Relaxed structures: MgZn3O4

Biaxial strain was applied to MgZn3O4 in the (0001) plane. Positive strain is tensile. The atoms and the rest of the lattice relaxed, so that the only stress is the imposed one.

MgZn3O4 (P3m1), -1.2% biaxial strain in the (0001) plane, relaxed in PBEsol (VASP):
{"group": "P3m1", "cell": {"a": 3.212, "c": 20.984}, "sites": [["Mg", "1b", "1/3", "2/3", 0.2488], ["Mg", "1b", "1/3", "2/3", 0.9997], ["O", "1b", "1/3", "2/3", 0.0939], ["O", "1b", "1/3", "2/3", 0.343], ["O", "1b", "1/3", "2/3", 0.5946], ["O", "1b", "1/3", "2/3", 0.8454], ["O", "1c", "2/3", "1/3", 0.2199], ["O", "1c", "2/3", "1/3", 0.4692], ["O", "1c", "2/3", "1/3", 0.72], ["O", "1c", "2/3", "1/3", 0.9707], ["Zn", "1b", "1/3", "2/3", 0.5004], ["Zn", "1b", "1/3", "2/3", 0.7512], ["Zn", "1c", "2/3", "1/3", 0.1261], ["Zn", "1c", "2/3", "1/3", 0.375], ["Zn", "1c", "2/3", "1/3", 0.6258], ["Zn", "1c", "2/3", "1/3", 0.8768]]}

MgZn3O4 (P3m1), -2.4% biaxial strain in the (0001) plane, relaxed in PBEsol (VASP):
{"group": "P3m1", "cell": {"a": 3.173, "c": 21.229}, "sites": [["Mg", "1b", "1/3", "2/3", 0.0003], ["Mg", "1b", "1/3", "2/3", 0.2494], ["O", "1b", "1/3", "2/3", 0.0931], ["O", "1b", "1/3", "2/3", 0.3422], ["O", "1b", "1/3", "2/3", 0.5938], ["O", "1b", "1/3", "2/3", 0.8447], ["O", "1c", "2/3", "1/3", 0.2192], ["O", "1c", "2/3", "1/3", 0.4684], ["O", "1c", "2/3", "1/3", 0.7193], ["O", "1c", "2/3", "1/3", 0.9701], ["Zn", "1b", "1/3", "2/3", 0.5012], ["Zn", "1b", "1/3", "2/3", 0.752], ["Zn", "1c", "2/3", "1/3", 0.1268], ["Zn", "1c", "2/3", "1/3", 0.3758], ["Zn", "1c", "2/3", "1/3", 0.6266], ["Zn", "1c", "2/3", "1/3", 0.8776]]}

MgZn3O4 (P3m1), -3.6% biaxial strain in the (0001) plane, relaxed in PBEsol (VASP):
{"group": "P3m1", "cell": {"a": 3.134, "c": 21.462}, "sites": [["Mg", "1b", "1/3", "2/3", 0.001], ["Mg", "1b", "1/3", "2/3", 0.25], ["O", "1b", "1/3", "2/3", 0.0924], ["O", "1b", "1/3", "2/3", 0.3414], ["O", "1b", "1/3", "2/3", 0.593], ["O", "1b", "1/3", "2/3", 0.844], ["O", "1c", "2/3", "1/3", 0.2186], ["O", "1c", "2/3", "1/3", 0.4676], ["O", "1c", "2/3", "1/3", 0.7185], ["O", "1c", "2/3", "1/3", 0.9695], ["Zn", "1b", "1/3", "2/3", 0.5019], ["Zn", "1b", "1/3", "2/3", 0.7528], ["Zn", "1c", "2/3", "1/3", 0.1276], ["Zn", "1c", "2/3", "1/3", 0.3765], ["Zn", "1c", "2/3", "1/3", 0.6273], ["Zn", "1c", "2/3", "1/3", 0.8785]]}

MgZn3O4 (P3m1), -3.6% biaxial strain in the (0001) plane, other dimensions held, relaxed in PBEsol (VASP):
{"group": "P3m1", "cell": {"a": 3.134, "c": 20.726}, "sites": [["Mg", "1b", "1/3", "2/3", 0.0003], ["Mg", "1b", "1/3", "2/3", 0.249], ["O", "1b", "1/3", "2/3", 0.0934], ["O", "1b", "1/3", "2/3", 0.3421], ["O", "1b", "1/3", "2/3", 0.594], ["O", "1b", "1/3", "2/3", 0.8452], ["O", "1c", "2/3", "1/3", 0.2196], ["O", "1c", "2/3", "1/3", 0.4684], ["O", "1c", "2/3", "1/3", 0.7196], ["O", "1c", "2/3", "1/3", 0.9708], ["Zn", "1b", "1/3", "2/3", 0.5007], ["Zn", "1b", "1/3", "2/3", 0.7519], ["Zn", "1c", "2/3", "1/3", 0.1266], ["Zn", "1c", "2/3", "1/3", 0.3751], ["Zn", "1c", "2/3", "1/3", 0.6263], ["Zn", "1c", "2/3", "1/3", 0.8777]]}
